Crystal record: Mn4BC (P4/mcc)

This crystal was modelled from Mn2B (I4/mcm) by making a 1 + 1 superlattice of B and C (100) planes.

How was it computed?
The geometry is from PBEsol (VASP, 520 eV cutoff) under symmetry constraints. Values from the machine-learned potential PET-OMat-S follow a separate relaxation.

Computing times, on virtual CPUs of a shared Intel Xeon server
Method | k-points | One run
PBEsol (VASP) | 9×7×7 | 69 s on 2 CPUs
r2SCAN (VASP) | 9×7×7 | 2.6 min on 2 CPUs
PET-OMat-S | n/a | under 1 s on 1 CPU
One run is the wall time to compute the 12-atom cell from scratch, at fixed geometry with those k-points, plus any analysis of its bands, orbitals and charges, which differs between methods.

The properties listed below are for a state with no moment on Mn. The formation energy's elemental references include diamond-cubic C and antiferromagnetic fcc Mn. The density of states is a broadened average over interpolated bands, and can be 20% or more from the value at the Fermi level itself.

Where are the atoms?
data_Mn4BC
_symmetry_space_group_name_H-M 'P4/mcc'
_symmetry_Int_Tables_number 124
_cell_length_a 4.854
_cell_length_b 4.854
_cell_length_c 4.273
_cell_angle_alpha 90
_cell_angle_beta 90
_cell_angle_gamma 90
loop_
_atom_site_label
_atom_site_fract_x
_atom_site_fract_y
_atom_site_fract_z
C1 0 0 0.25
B1 0.5 0.5 0.25
Mn1 0.1624 0.3257 0

What does the calculation predict?
Formation energy (eV/atom): PBEsol gives −0.228, PET-OMat-S gives −0.176
Volume per atom (Å³): PBEsol gives 8.39, PET-OMat-S gives 8.71
Bulk modulus (GPa): PET-OMat-S gives 248
Density of states within 0.4 eV of E_F (states/eV per atom): PBEsol gives 1.12

It has no band gap in PBEsol, and the states at the Fermi level are mainly Mn d.

What is known of its stability?
At 0 K, PET-OMat-S finds no imaginary vibration at the zone centre.